Relaxed structures: WMoO6

Sheets with different numbers of (001) layers were taken from layered WMoO6, stacked as in the bulk. Indices refer to the conventional cell of the ordered crystal (Amm2). Each sheet stands free in vacuum, and its atoms and in-plane lattice relaxed.

WMoO6 (Amm2), relaxed in rev-vdW-DF2 (VASP):
{"group": "Amm2", "cell": {"a": 3.763, "b": 3.778, "c": 14.323}, "sites": [["Mo", "2b", 0.5, 0, 0.1043], ["O", "2a", 0, 0, 0.0669], ["O", "2a", 0, 0, 0.4169], ["O", "2a", 0, 0, 0.7775], ["O", "2b", 0.5, 0, 0.2212], ["O", "2b", 0.5, 0, 0.5844], ["O", "2b", 0.5, 0, 0.9316], ["W", "2a", 0, 0, 0.8971]]}

A sheet of WMoO6 (Amm2), 1 layer, relaxed in rev-vdW-DF2 (VASP):
8
Lattice="3.7722 0 0 0 3.7455 0 0 0 19.3549" pbc="T T F"
O 0 1.873 6.481
Mo 0 1.873 8.159
O 1.886 1.873 8.443
O 0 0 8.685
O 0 1.873 10.651
O 1.886 0 10.871
W 0 0 11.177
O 0 0 12.882

A sheet of WMoO6 (Amm2), 2 layers, relaxed in rev-vdW-DF2 (VASP):
16
Lattice="3.7748 0 0 0 3.7536 0 0 0 26.5165" pbc="T T F"
O 0 1.877 6.443
Mo 0 1.877 8.12
O 1.887 1.877 8.403
O 0 0 8.655
O 0 1.877 10.604
O 1.887 0 10.819
W 0 0 11.111
O 0 0 12.821
O 1.887 1.877 13.695
Mo 1.887 1.877 15.371
O 0 1.877 15.659
O 1.887 0 15.9
O 1.887 1.877 17.859
O 0 0 18.073
W 1.887 0 18.375
O 1.887 0 20.081
